Relaxed structures: Ta3Mo

One point defect at a time was put into Ta3Mo: Mo vacancy; Ta vacancy (next to 4 Mo and 4 Ta); Mo-on-Ta antisite (next to 4 Mo and 4 Ta). The perfect cell has 32 atoms. Its lattice was held, and the atoms relaxed.

Ta3Mo (Fm-3m), relaxed in r2SCAN (VASP):
{"group": "Fm-3m", "cell": {"a": 6.526}, "sites": [["Mo", "4b", 0, 0, 0.5], ["Ta", "4a", 0, 0, 0], ["Ta", "8c", 0.25, 0.25, 0.25]]}

Ta3Mo (Fm-3m), relaxed in MS0 (VASP):
{"group": "Fm-3m", "cell": {"a": 6.467}, "sites": [["Mo", "4b", 0, 0, 0.5], ["Ta", "4a", 0, 0, 0], ["Ta", "8c", 0.25, 0.25, 0.25]]}

A neutral Mo vacancy in Ta3Mo (Fm-3m), 32-atom cell, relaxed in r2SCAN (VASP):
{"group": "Fm-3m", "cell": {"a": 13.051}, "sites": [["Mo", "4a", 0, 0, 0], ["Mo", "24d", 0, 0.25, 0.25], ["Ta", "8c", 0.25, 0.25, 0.25], ["Ta", "24e", 0, 0, 0.2455], ["Ta", "32f", 0.1216, 0.1216, 0.3784], ["Ta", "32f", 0.1271, 0.1271, 0.1271]]}

A neutral Mo vacancy in Ta3Mo (Fm-3m), 32-atom cell, relaxed in PBEsol (VASP):
{"group": "Fm-3m", "cell": {"a": 12.949}, "sites": [["Mo", "4a", 0, 0, 0], ["Mo", "24d", 0, 0.25, 0.25], ["Ta", "8c", 0.25, 0.25, 0.25], ["Ta", "24e", 0, 0, 0.2464], ["Ta", "32f", 0.122, 0.122, 0.378], ["Ta", "32f", 0.1268, 0.1268, 0.1268]]}

A neutral Mo vacancy in Ta3Mo (Fm-3m), 32-atom cell, relaxed in MS0 (VASP):
{"group": "Fm-3m", "cell": {"a": 12.934}, "sites": [["Mo", "4a", 0, 0, 0], ["Mo", "24d", 0, 0.25, 0.25], ["Ta", "8c", 0.25, 0.25, 0.25], ["Ta", "24e", 0, 0, 0.2469], ["Ta", "32f", 0.1222, 0.1222, 0.3778], ["Ta", "32f", 0.1267, 0.1267, 0.1267]]}

A neutral Ta vacancy (next to 4 Mo and 4 Ta) in Ta3Mo (Fm-3m), 32-atom cell, relaxed in r2SCAN (VASP):
{"group": "F-43m", "cell": {"a": 13.051}, "sites": [["Mo", "16e", 0.123, 0.123, 0.877], ["Mo", "16e", 0.1272, 0.1272, 0.3728], ["Ta", "4b", 0, 0, 0.5], ["Ta", "4c", 0.25, 0.25, 0.25], ["Ta", "4d", 0.25, 0.25, 0.75], ["Ta", "16e", 0.1151, 0.1151, 0.1151], ["Ta", "16e", 0.1273, 0.1273, 0.6273], ["Ta", "24f", 0, 0, 0.2554], ["Ta", "24g", 0.0027, 0.25, 0.25]]}

A neutral Ta vacancy (next to 4 Mo and 4 Ta) in Ta3Mo (Fm-3m), 32-atom cell, relaxed in PBEsol (VASP):
{"group": "F-43m", "cell": {"a": 12.949}, "sites": [["Mo", "16e", 0.1235, 0.1235, 0.8765], ["Mo", "16e", 0.1272, 0.1272, 0.3728], ["Ta", "4b", 0, 0, 0.5], ["Ta", "4c", 0.25, 0.25, 0.25], ["Ta", "4d", 0.25, 0.25, 0.75], ["Ta", "16e", 0.116, 0.116, 0.116], ["Ta", "16e", 0.1269, 0.1269, 0.6269], ["Ta", "24f", 0, 0, 0.2542], ["Ta", "24g", 0.0026, 0.25, 0.25]]}

A neutral Ta vacancy (next to 4 Mo and 4 Ta) in Ta3Mo (Fm-3m), 32-atom cell, relaxed in MS0 (VASP):
{"group": "F-43m", "cell": {"a": 12.934}, "sites": [["Mo", "16e", 0.1236, 0.1236, 0.8764], ["Mo", "16e", 0.1272, 0.1272, 0.3728], ["Ta", "4b", 0, 0, 0.5], ["Ta", "4c", 0.25, 0.25, 0.25], ["Ta", "4d", 0.25, 0.25, 0.75], ["Ta", "16e", 0.1162, 0.1162, 0.1162], ["Ta", "16e", 0.1269, 0.1269, 0.6269], ["Ta", "24f", 0, 0, 0.2538], ["Ta", "24g", 0.0025, 0.25, 0.25]]}

A neutral Mo-on-Ta antisite (next to 4 Mo and 4 Ta) in Ta3Mo (Fm-3m), 32-atom cell, relaxed in r2SCAN (VASP):
{"group": "F-43m", "cell": {"a": 13.051}, "sites": [["Mo", "4a", 0, 0, 0], ["Mo", "16e", 0.1239, 0.1239, 0.8761], ["Mo", "16e", 0.1255, 0.1255, 0.3745], ["Ta", "4b", 0, 0, 0.5], ["Ta", "4c", 0.25, 0.25, 0.25], ["Ta", "4d", 0.25, 0.25, 0.75], ["Ta", "16e", 0.1227, 0.1227, 0.1227], ["Ta", "16e", 0.1257, 0.1257, 0.6257], ["Ta", "24f", 0, 0, 0.2519], ["Ta", "24g", 0.0002, 0.25, 0.25]]}

A neutral Mo-on-Ta antisite (next to 4 Mo and 4 Ta) in Ta3Mo (Fm-3m), 32-atom cell, relaxed in PBEsol (VASP):
{"group": "F-43m", "cell": {"a": 12.949}, "sites": [["Mo", "4a", 0, 0, 0], ["Mo", "16e", 0.124, 0.124, 0.876], ["Mo", "16e", 0.1254, 0.1254, 0.3746], ["Ta", "4b", 0, 0, 0.5], ["Ta", "4c", 0.25, 0.25, 0.25], ["Ta", "4d", 0.25, 0.25, 0.75], ["Ta", "16e", 0.1231, 0.1231, 0.1231], ["Ta", "16e", 0.1256, 0.1256, 0.6256], ["Ta", "24f", 0, 0, 0.2512], ["Ta", "24g", 0.0002, 0.25, 0.25]]}

A neutral Mo-on-Ta antisite (next to 4 Mo and 4 Ta) in Ta3Mo (Fm-3m), 32-atom cell, relaxed in MS0 (VASP):
{"group": "F-43m", "cell": {"a": 12.934}, "sites": [["Mo", "4a", 0, 0, 0], ["Mo", "16e", 0.1241, 0.1241, 0.8759], ["Mo", "16e", 0.1254, 0.1254, 0.3746], ["Ta", "4b", 0, 0, 0.5], ["Ta", "4c", 0.25, 0.25, 0.25], ["Ta", "4d", 0.25, 0.25, 0.75], ["Ta", "16e", 0.1232, 0.1232, 0.1232], ["Ta", "16e", 0.1256, 0.1256, 0.6256], ["Ta", "24f", 0, 0, 0.2513], ["Ta", "24g", 0.0002, 0.25, 0.25]]}
